Relaxed structures: TaC

In TaC, every Ta atom was replaced by Nb, Hf or W. Each began in the structure of TaC, and the atoms and the lattice relaxed within its symmetry.

HfC (Fm-3m), relaxed in PBEsol (GPAW):
{"group": "Fm-3m", "cell": {"a": 4.617}, "sites": [["C", "4b", 0, 0, 0.5], ["Hf", "4a", 0, 0, 0]]}

HfC (Fm-3m), relaxed in BLYP (SIESTA):
{"group": "Fm-3m", "cell": {"a": 4.699}, "sites": [["C", "4b", 0, 0, 0.5], ["Hf", "4a", 0, 0, 0]]}

WC (Fm-3m), unstable to distortion according to a learned potential, relaxed in PBEsol (GPAW):
{"group": "Fm-3m", "cell": {"a": 4.345}, "sites": [["C", "4b", 0, 0, 0.5], ["W", "4a", 0, 0, 0]]}

WC (Fm-3m), unstable to distortion according to a learned potential, relaxed in WC (Quantum ESPRESSO):
{"group": "Fm-3m", "cell": {"a": 4.357}, "sites": [["C", "4b", 0, 0, 0.5], ["W", "4a", 0, 0, 0]]}

WC (Fm-3m), unstable to distortion according to a learned potential, relaxed in BLYP (SIESTA):
{"group": "Fm-3m", "cell": {"a": 4.447}, "sites": [["C", "4b", 0, 0, 0.5], ["W", "4a", 0, 0, 0]]}

WC (Fm-3m), held on the lattice of TaC, relaxed in PBEsol (GPAW):
{"group": "Fm-3m", "cell": {"a": 4.443}, "sites": [["C", "4b", 0, 0, 0.5], ["W", "4a", 0, 0, 0]]}

WC (Fm-3m), held on the lattice of TaC, relaxed in r2SCAN (VASP):
{"group": "Fm-3m", "cell": {"a": 4.468}, "sites": [["C", "4b", 0, 0, 0.5], ["W", "4a", 0, 0, 0]]}

WC (Fm-3m), held on the lattice of TaC, relaxed in BLYP (SIESTA):
{"group": "Fm-3m", "cell": {"a": 4.525}, "sites": [["C", "4b", 0, 0, 0.5], ["W", "4a", 0, 0, 0]]}
